Relaxed structures: Hf2MoPt

In Hf2MoPt, every Hf atom was replaced by Ti, Zr, Nb or Ta. Each began in the structure of Hf2MoPt, and the atoms and the lattice relaxed within its symmetry.

Hf2MoPt (Fm-3m), relaxed in LDA (GPAW):
{"group": "Fm-3m", "cell": {"a": 6.476}, "sites": [["Hf", "8c", 0.25, 0.25, 0.25], ["Mo", "4a", 0, 0, 0], ["Pt", "4b", 0, 0, 0.5]]}

Hf2MoPt (Fm-3m), relaxed in LAK (VASP):
{"group": "Fm-3m", "cell": {"a": 6.649}, "sites": [["Hf", "8c", 0.25, 0.25, 0.25], ["Mo", "4a", 0, 0, 0], ["Pt", "4b", 0, 0, 0.5]]}

Hf2MoPt (Fm-3m), relaxed in TM (VASP):
{"group": "Fm-3m", "cell": {"a": 6.541}, "sites": [["Hf", "8c", 0.25, 0.25, 0.25], ["Mo", "4a", 0, 0, 0], ["Pt", "4b", 0, 0, 0.5]]}

Hf2MoPt (Fm-3m), relaxed in HSE06 (our DFT code):
{"group": "Fm-3m", "cell": {"a": 6.581}, "sites": [["Hf", "8c", 0.25, 0.25, 0.25], ["Mo", "4a", 0, 0, 0], ["Pt", "4b", 0, 0, 0.5]]}

Ti2MoPt (Fm-3m), relaxed in LDA (GPAW):
{"group": "Fm-3m", "cell": {"a": 6.162}, "sites": [["Mo", "4a", 0, 0, 0], ["Pt", "4b", 0, 0, 0.5], ["Ti", "8c", 0.25, 0.25, 0.25]]}

Ti2MoPt (Fm-3m), relaxed in LAK (VASP):
{"group": "Fm-3m", "cell": {"a": 6.334}, "sites": [["Mo", "4a", 0, 0, 0], ["Pt", "4b", 0, 0, 0.5], ["Ti", "8c", 0.25, 0.25, 0.25]]}

Ti2MoPt (Fm-3m), relaxed in TM (VASP):
{"group": "Fm-3m", "cell": {"a": 6.247}, "sites": [["Mo", "4a", 0, 0, 0], ["Pt", "4b", 0, 0, 0.5], ["Ti", "8c", 0.25, 0.25, 0.25]]}

Ti2MoPt (Fm-3m), relaxed in HSE06 (our DFT code):
{"group": "Fm-3m", "cell": {"a": 6.237}, "sites": [["Mo", "4a", 0, 0, 0], ["Pt", "4b", 0, 0, 0.5], ["Ti", "8c", 0.25, 0.25, 0.25]]}

Zr2MoPt (Fm-3m), relaxed in LDA (GPAW):
{"group": "Fm-3m", "cell": {"a": 6.522}, "sites": [["Mo", "4a", 0, 0, 0], ["Pt", "4b", 0, 0, 0.5], ["Zr", "8c", 0.25, 0.25, 0.25]]}

Zr2MoPt (Fm-3m), relaxed in LAK (VASP):
{"group": "Fm-3m", "cell": {"a": 6.733}, "sites": [["Mo", "4a", 0, 0, 0], ["Pt", "4b", 0, 0, 0.5], ["Zr", "8c", 0.25, 0.25, 0.25]]}

Zr2MoPt (Fm-3m), relaxed in TM (VASP):
{"group": "Fm-3m", "cell": {"a": 6.611}, "sites": [["Mo", "4a", 0, 0, 0], ["Pt", "4b", 0, 0, 0.5], ["Zr", "8c", 0.25, 0.25, 0.25]]}

Nb2MoPt (Fm-3m), relaxed in LDA (GPAW):
{"group": "Fm-3m", "cell": {"a": 6.347}, "sites": [["Mo", "4a", 0, 0, 0], ["Nb", "8c", 0.25, 0.25, 0.25], ["Pt", "4b", 0, 0, 0.5]]}

Nb2MoPt (Fm-3m), relaxed in LAK (VASP):
{"group": "Fm-3m", "cell": {"a": 6.546}, "sites": [["Mo", "4a", 0, 0, 0], ["Nb", "8c", 0.25, 0.25, 0.25], ["Pt", "4b", 0, 0, 0.5]]}

Nb2MoPt (Fm-3m), relaxed in TM (VASP):
{"group": "Fm-3m", "cell": {"a": 6.419}, "sites": [["Mo", "4a", 0, 0, 0], ["Nb", "8c", 0.25, 0.25, 0.25], ["Pt", "4b", 0, 0, 0.5]]}

Nb2MoPt (Fm-3m), relaxed in HSE06 (our DFT code):
{"group": "Fm-3m", "cell": {"a": 6.413}, "sites": [["Mo", "4a", 0, 0, 0], ["Nb", "8c", 0.25, 0.25, 0.25], ["Pt", "4b", 0, 0, 0.5]]}

Ta2MoPt (Fm-3m), relaxed in r2SCAN (our DFT code):
{"group": "Fm-3m", "cell": {"a": 6.431}, "sites": [["Mo", "4a", 0, 0, 0], ["Pt", "4b", 0, 0, 0.5], ["Ta", "8c", 0.25, 0.25, 0.25]]}

Ta2MoPt (Fm-3m), relaxed in PBEsol (VASP):
{"group": "Fm-3m", "cell": {"a": 6.396}, "sites": [["Mo", "4a", 0, 0, 0], ["Pt", "4b", 0, 0, 0.5], ["Ta", "8c", 0.25, 0.25, 0.25]]}

Ta2MoPt (Fm-3m), relaxed in LDA (GPAW):
{"group": "Fm-3m", "cell": {"a": 6.348}, "sites": [["Mo", "4a", 0, 0, 0], ["Pt", "4b", 0, 0, 0.5], ["Ta", "8c", 0.25, 0.25, 0.25]]}

Ta2MoPt (Fm-3m), relaxed in LAK (VASP):
{"group": "Fm-3m", "cell": {"a": 6.508}, "sites": [["Mo", "4a", 0, 0, 0], ["Pt", "4b", 0, 0, 0.5], ["Ta", "8c", 0.25, 0.25, 0.25]]}

Ta2MoPt (Fm-3m), relaxed in TM (VASP):
{"group": "Fm-3m", "cell": {"a": 6.415}, "sites": [["Mo", "4a", 0, 0, 0], ["Pt", "4b", 0, 0, 0.5], ["Ta", "8c", 0.25, 0.25, 0.25]]}

Ta2MoPt (Fm-3m), relaxed in HSE06 (our DFT code):
{"group": "Fm-3m", "cell": {"a": 6.418}, "sites": [["Mo", "4a", 0, 0, 0], ["Pt", "4b", 0, 0, 0.5], ["Ta", "8c", 0.25, 0.25, 0.25]]}

Ti2MoPt (Fm-3m), held on the lattice of Hf2MoPt, relaxed in r2SCAN (our DFT code):
{"group": "Fm-3m", "cell": {"a": 6.579}, "sites": [["Mo", "4a", 0, 0, 0], ["Pt", "4b", 0, 0, 0.5], ["Ti", "8c", 0.25, 0.25, 0.25]]}

Ti2MoPt (Fm-3m), held on the lattice of Hf2MoPt, relaxed in PBEsol (VASP):
{"group": "Fm-3m", "cell": {"a": 6.521}, "sites": [["Mo", "4a", 0, 0, 0], ["Pt", "4b", 0, 0, 0.5], ["Ti", "8c", 0.25, 0.25, 0.25]]}

Ti2MoPt (Fm-3m), held on the lattice of Hf2MoPt, relaxed in LDA (GPAW):
{"group": "Fm-3m", "cell": {"a": 6.477}, "sites": [["Mo", "4a", 0, 0, 0], ["Pt", "4b", 0, 0, 0.5], ["Ti", "8c", 0.25, 0.25, 0.25]]}

Ti2MoPt (Fm-3m), held on the lattice of Hf2MoPt, relaxed in LAK (VASP):
{"group": "Fm-3m", "cell": {"a": 6.65}, "sites": [["Mo", "4a", 0, 0, 0], ["Pt", "4b", 0, 0, 0.5], ["Ti", "8c", 0.25, 0.25, 0.25]]}

Ti2MoPt (Fm-3m), held on the lattice of Hf2MoPt, relaxed in TM (VASP):
{"group": "Fm-3m", "cell": {"a": 6.541}, "sites": [["Mo", "4a", 0, 0, 0], ["Pt", "4b", 0, 0, 0.5], ["Ti", "8c", 0.25, 0.25, 0.25]]}

Ti2MoPt (Fm-3m), held on the lattice of Hf2MoPt, relaxed in HSE06 (our DFT code):
{"group": "Fm-3m", "cell": {"a": 6.581}, "sites": [["Mo", "4a", 0, 0, 0], ["Pt", "4b", 0, 0, 0.5], ["Ti", "8c", 0.25, 0.25, 0.25]]}
